Relaxed structures: KAuBr2

In KAuBr2, a fraction x of the K atoms was replaced by Cs. Every composition used one cell of 12 atoms with 3 of these sites, and the atoms and the lattice relaxed.

KAuBr2 (R-3m), relaxed in PBEsol (our DFT code):
{"group": "R-3m", "cell": {"a": 5.274, "c": 22.0}, "sites": [["Au", "3b", 0, 0, 0.5], ["Br", "6c", 0, 0, 0.3918], ["K", "3a", 0, 0, 0]]}

KAuBr2 (started in R-3m), relaxed in r2SCAN (our DFT code):
{"group": "C2/m", "cell": {"a": 8.962, "b": 5.175, "c": 8.208, "beta": 111.35}, "sites": [["Au", "2d", 0, 0.5, 0.5], ["Br", "4i", 0.1046, 0.5, 0.814], ["K", "2a", 0, 0, 0]]}

KAuBr2 (started in R-3m), relaxed in HSE06 (our DFT code):
{"group": "C2/m", "cell": {"a": 9.139, "b": 5.273, "c": 8.23, "beta": 111.72}, "sites": [["Au", "2d", 0, 0.5, 0.5], ["Br", "4i", 0.1049, 0.5, 0.8141], ["K", "2a", 0, 0, 0]]}

KAuBr2 (started in R-3m), relaxed in optB88-vdW (CP2K):
{"group": "C2/m", "cell": {"a": 8.877, "b": 5.123, "c": 8.237, "beta": 111.08}, "sites": [["Au", "2d", 0, 0.5, 0.5], ["Br", "4i", 0.1059, 0.5, 0.8179], ["K", "2a", 0, 0, 0]]}

CsK2Au3Br6 (C2/m), relaxed in r2SCAN (our DFT code):
{"group": "C2/m", "cell": {"a": 9.35, "b": 16.23, "c": 8.233, "beta": 112.21}, "sites": [["Au", "2d", 0, 0.5, 0.5], ["Au", "4h", 0, 0.1795, 0.5], ["Br", "4i", 0.0764, 0.5, 0.813], ["Br", "8j", 0.1179, 0.1797, 0.8143], ["Cs", "2a", 0, 0, 0], ["K", "4g", 0, 0.3329, 0]]}

CsK2Au3Br6 (C2/m), relaxed in HSE06 (our DFT code):
{"group": "C2/m", "cell": {"a": 9.476, "b": 16.427, "c": 8.288, "beta": 112.38}, "sites": [["Au", "2d", 0, 0.5, 0.5], ["Au", "4h", 0, 0.1784, 0.5], ["Br", "4i", 0.0793, 0.5, 0.8119], ["Br", "8j", 0.1161, 0.1785, 0.8129], ["Cs", "2a", 0, 0, 0], ["K", "4g", 0, 0.3329, 0]]}

Cs2KAu3Br6 (C2/m), relaxed in r2SCAN (our DFT code):
{"group": "C2/m", "cell": {"a": 9.826, "b": 17.063, "c": 8.196, "beta": 113.76}, "sites": [["Au", "2c", 0, 0, 0.5], ["Au", "4h", 0, 0.3458, 0.5], ["Br", "4i", 0.1301, 0, 0.8182], ["Br", "8j", 0.0929, 0.3455, 0.8191], ["Cs", "4g", 0, 0.1661, 0], ["K", "2b", 0, 0.5, 0]]}

Cs2KAu3Br6 (C2/m), relaxed in HSE06 (our DFT code):
{"group": "C2/m", "cell": {"a": 9.88, "b": 17.111, "c": 8.321, "beta": 113.65}, "sites": [["Au", "2c", 0, 0, 0.5], ["Au", "4h", 0, 0.345, 0.5], ["Br", "4i", 0.1266, 0, 0.8137], ["Br", "8j", 0.092, 0.3447, 0.8144], ["Cs", "4g", 0, 0.1661, 0], ["K", "2b", 0, 0.5, 0]]}

CsAuBr2 (C2/m), relaxed in PBEsol (our DFT code):
{"group": "C2/m", "cell": {"a": 10.233, "b": 5.902, "c": 7.94, "beta": 115.33}, "sites": [["Au", "2d", 0, 0.5, 0.5], ["Br", "4i", 0.1109, 0.5, 0.8315], ["Cs", "2a", 0, 0, 0]]}

CsAuBr2 (started in C2/m), relaxed in r2SCAN (our DFT code):
{"group": "R-3m", "cell": {"a": 5.97, "c": 22.013}, "sites": [["Au", "3b", 0, 0, 0.5], ["Br", "6c", 0, 0, 0.3911], ["Cs", "3a", 0, 0, 0]]}

CsAuBr2 (C2/m), relaxed in HSE06 (our DFT code):
{"group": "C2/m", "cell": {"a": 10.27, "b": 5.928, "c": 8.341, "beta": 114.29}, "sites": [["Au", "2d", 0, 0.5, 0.5], ["Br", "4i", 0.1051, 0.5, 0.8157], ["Cs", "2a", 0, 0, 0]]}
